Relaxed structures: LuTaO4

In LuTaO4, every Lu atom was replaced by Al or Sc. Each began in the structure of LuTaO4, and the atoms and the lattice relaxed within its symmetry.

LuTaO4 (C2/c), relaxed in PBEsol:
{"group": "C2/c", "cell": {"a": 6.878, "b": 10.783, "c": 5.01, "beta": 130.89}, "sites": [["Lu", "4e", 0, 0.1319, 0.75], ["O", "8f", 0.1607, 0.288, 0.1599], ["O", "8f", 0.2461, 0.4691, 0.7203], ["Ta", "4e", 0, 0.3978, 0.25]]}

ScTaO4 (C2/c), held on the lattice of LuTaO4, relaxed in PBEsol:
{"group": "C2/c", "cell": {"a": 6.878, "b": 10.783, "c": 5.01, "beta": 130.89}, "sites": [["O", "8f", 0.1697, 0.292, 0.1636], ["O", "8f", 0.2422, 0.4635, 0.7411], ["Sc", "4e", 0, 0.1395, 0.75], ["Ta", "4e", 0, 0.4009, 0.25]]}

ScTaO4 (C2/c), held on the lattice of LuTaO4, relaxed in r2SCAN:
{"group": "C2/c", "cell": {"a": 6.919, "b": 10.831, "c": 5.025, "beta": 131.05}, "sites": [["O", "8f", 0.1714, 0.293, 0.1665], ["O", "8f", 0.2428, 0.4629, 0.7376], ["Sc", "4e", 0, 0.1375, 0.75], ["Ta", "4e", 0, 0.3994, 0.25]]}
